CsKPb2Br6 (P4/mmm)

This crystal was derived from CsRbPb2I6 (P4/mmm; itself made from CsPbI3 by substitution) by replacing Rb by Na, then replacing I by Br, then replacing Na by K.

Structure relaxed by PBEsol in the program VASP. Also run on that structure: the hybrid HSE06@PBE (GPAW). Relaxed separately: the machine-learned potential PET-OMAD-S.

Computing times, on virtual CPUs of a shared server
Method | k-points | One run
PBEsol (VASP) | 4×4×2 | not given
r2SCAN (VASP) | 4×4×2 | not given
HSE06@PBE (GPAW) | 2×2×1 | 71 s on 2 CPUs
PET-OMAD-S | n/a | under 1 s on 1 CPU
One run is the wall time to compute the 10-atom cell from scratch, at fixed geometry with those k-points, plus any analysis of its bands, orbitals and charges, which differs between methods.

A machine-learned potential finds that this structure, once disturbed, distorts and gains at least 47 meV per atom. Spin-orbit coupling is left out of the properties listed below, though the crystal holds Pb. The formation energy's elemental references include the Br2 molecule.

The crystal is tetragonal (P4/mmm). Its primitive cell in fractional coordinates:
a, b, c = 5.87, 5.87, 11.744 Å; α, β, γ = 90°, 90°, 90°
K 0.5 0.5 0
Br 0 0 0
Br 0 0.5 0.7569
Br 0.5 0 0.7569
Br 0 0 0.5
Br 0 0.5 0.2431
Br 0.5 0 0.2431
Cs 0.5 0.5 0.5
Pb 0 0 0.7512
Pb 0 0 0.2488

Pb has 6 Br at 2.92 to 2.95 Å.

Property | Method and value
Band gap (eV) | PBEsol gives 1.45, HSE06@PBE gives 2.13
Formation energy (eV/atom) | PBEsol gives −1.341, PET-OMAD-S gives −1.335
Volume per atom (Å³) | PBEsol gives 40.47, PET-OMAD-S gives 40.30
Harmonic-mean electron mass (m_e) | PBEsol gives 0.196
Harmonic-mean hole mass (m_e) | PBEsol gives 0.14

In PBEsol the gap is direct; the valence edge is mainly Br p and Pb s; the conduction edge is mainly Pb p.

At 0 K, PET-OMAD-S finds it unstable, with imaginary vibration at the zone centre (down to 59i cm⁻¹).